Relaxed structures: HfPtSe4

In HfPtSe4, every Hf atom was replaced by Ti, Zr or Sn. Each began in the structure of HfPtSe4, and the atoms and the lattice relaxed within its symmetry.

HfPtSe4 (P2/m), unstable to distortion according to a learned potential, relaxed in r2SCAN+D3(BJ) (VASP):
{"group": "P2/m", "cell": {"a": 6.066, "b": 3.736, "c": 6.186, "beta": 91.56}, "sites": [["Hf", "1f", 0, 0.5, 0.5], ["Pt", "1a", 0, 0, 0], ["Se", "2m", 0.2586, 0, 0.6789], ["Se", "2n", 0.2421, 0.5, 0.1497]]}

ZrPtSe4 (P2/m), unstable to distortion according to a learned potential, relaxed in r2SCAN+D3(BJ) (VASP):
{"group": "P2/m", "cell": {"a": 6.062, "b": 3.758, "c": 6.161, "beta": 92.16}, "sites": [["Pt", "1a", 0, 0, 0], ["Se", "2m", 0.2635, 0, 0.6828], ["Se", "2n", 0.2449, 0.5, 0.1476], ["Zr", "1f", 0, 0.5, 0.5]]}

ZrPtSe4 (P2/m), unstable to distortion according to a learned potential, relaxed in rev-vdW-DF2 (VASP):
{"group": "P2/m", "cell": {"a": 6.027, "b": 3.771, "c": 6.103, "beta": 92.63}, "sites": [["Pt", "1a", 0, 0, 0], ["Se", "2m", 0.271, 0, 0.6812], ["Se", "2n", 0.252, 0.5, 0.149], ["Zr", "1f", 0, 0.5, 0.5]]}

SnPtSe4 (P2/m), relaxed in r2SCAN+D3(BJ) (VASP):
{"group": "P2/m", "cell": {"a": 5.759, "b": 3.781, "c": 6.518, "beta": 91.2}, "sites": [["Pt", "1a", 0, 0, 0], ["Se", "2m", 0.2609, 0, 0.3173], ["Se", "2n", 0.2377, 0.5, 0.8567], ["Sn", "1f", 0, 0.5, 0.5]]}

TiPtSe4 (P2/m), held on the lattice of HfPtSe4, relaxed in r2SCAN+D3(BJ) (VASP):
{"group": "P2/m", "cell": {"a": 6.063, "b": 3.738, "c": 6.185, "beta": 91.61}, "sites": [["Pt", "1a", 0, 0, 0], ["Se", "2m", 0.2444, 0, 0.6714], ["Se", "2n", 0.2337, 0.5, 0.161], ["Ti", "1f", 0, 0.5, 0.5]]}

TiPtSe4 (P2/m), held on the lattice of HfPtSe4, relaxed in rev-vdW-DF2 (VASP):
{"group": "P2/m", "cell": {"a": 6.017, "b": 3.757, "c": 6.148, "beta": 91.99}, "sites": [["Pt", "1a", 0, 0, 0], ["Se", "2m", 0.251, 0, 0.6699], ["Se", "2n", 0.2402, 0.5, 0.1627], ["Ti", "1f", 0, 0.5, 0.5]]}
